Monoclinic Rb3Cr3Te5S from first principles

Rb3Cr3Te5S was modelled from RbCrSe2 (R3m) by replacing Se by S, then replacing 83.3% of the S by Te in an ordered pattern.

How was it computed?
We optimised the atoms and lattice with plane-wave HSE06, keeping the symmetry. For comparison we relaxed it with r2SCAN.

Computing times, on virtual CPUs of a shared AMD EPYC server
Method | k-points | One run
HSE06 | 3×3×2 | 3.7 min on 2 CPUs
r2SCAN | 5×5×4 | 2.8 min on 4 CPUs
PBEsol+DMFT (w2dynamics) | 6×6×4 | not given
One run is the wall time to compute the 12-atom cell from scratch, at fixed geometry with those k-points, plus any analysis of its bands, orbitals and charges, which differs between methods. Semilocal runs correct the energies, forces and stresses of HSE06 for a coarse k-mesh, and a single run's time leaves them out. DMFT's k-points and times are for primitive cells, which can have fewer atoms, and one run covers its bands and all the iterations of its loop.

Spin-orbit coupling is left out of the properties listed below, though the crystal holds Te. The formation energy's elemental references include the S8 molecule. The HSE06 k-mesh is coarse, which can put its gap about 0.05 eV off. Bulk Rb3Cr3Te5S was computed with parallel spins. At its relaxed geometry under PBEsol, the lower of two antiparallel starts ends within 15 meV per magnetic atom, so the true order is left open.

Where are the atoms?
{"space_group": "Cm (No. 8)", "abc_angstrom": [7.061, 12.241, 8.544], "angles": [90, 106.25, 90], "sites": [["Cr", "2a", 0.8553, 0, 0.5042], ["Cr", "4b", 0.3256, 0.1576, 0.5044], ["Te", "2a", 0.4521, 0, 0.329], ["Te", "4b", 0.4365, 0.3286, 0.3239], ["Te", "4b", 0.2276, 0.3338, 0.6771], ["S", "2a", 0.217, 0, 0.648], ["Rb", "4b", 0.4856, 0.157, 0.987], ["Rb", "2a", 0.013, 0, 0.998]]}

What does the calculation predict?
Property | Method and value
Band gap (eV) | HSE06 gives 0.93, r2SCAN gives 0.69
Formation energy (eV/atom) | HSE06 gives −0.828, r2SCAN gives −0.837
Spin moment per atom (μB) | HSE06 gives 0.75, r2SCAN gives 0.75
Volume per atom (Å³) | HSE06 gives 29.54, r2SCAN gives 29.58

PBEsol in a DFT program disagrees on the formation energy, giving −0.528 eV/atom. The machine-learned potential PET-OMat-S disagrees on the formation energy, giving −0.577 eV/atom. Dynamical mean-field theory (PBEsol+DMFT in w2dynamics; U = 4.5 eV and J = 0.7 eV on Cr d; a static U of 3 eV on S p and 2 eV on Te p) describes the paramagnet at 600 K. Such results depend on U and J, and a gap is typically 0.6 eV off. The paramagnet is an insulator, whose states are 16% Cr d just below the gap and 44% just above. It has a gap of about 0.7 eV and unscreened d moments of up to 3.4 μB.

What is known of its stability?
At 0 K, HSE06 finds no imaginary vibration at the zone centre. Its HSE06 energy of mixing from RbCrS2 and RbCrTe2 in the R3m structure is +32 meV/atom.